Relaxed structures: TiRuNiAl

Films of TiRuNiAl with (110) faces were cut to different thicknesses. Each has the bulk's composition, and bare surfaces. The in-plane lattice was held at the bulk's, and all atoms relaxed.

The (110) surface of TiRuNiAl (P4mm), 10.7 Å film, relaxed in PBEsol (Quantum ESPRESSO):
20
Lattice="5.6915 0 0 0 4.2965 0 0 0 21.5887" pbc="T T F"
Al 0.032 2.148 6.416
Ti 2.898 2.148 6.434
Ru 4.299 0 6.646
Ni 1.348 0 6.693
Ti 2.852 0 8.596
Ni 1.394 2.148 8.583
Al 0.027 0 8.723
Ru 4.235 2.148 8.658
Ni 1.404 0 10.794
Ru 4.235 0 10.794
Al 0.04 2.148 10.794
Ti 2.835 2.148 10.794
Al 0.027 0 12.866
Ru 4.235 2.148 12.93
Ti 2.852 0 12.993
Ni 1.394 2.148 13.006
Ni 1.348 0 14.896
Ru 4.299 0 14.942
Al 0.032 2.148 15.173
Ti 2.898 2.148 15.154
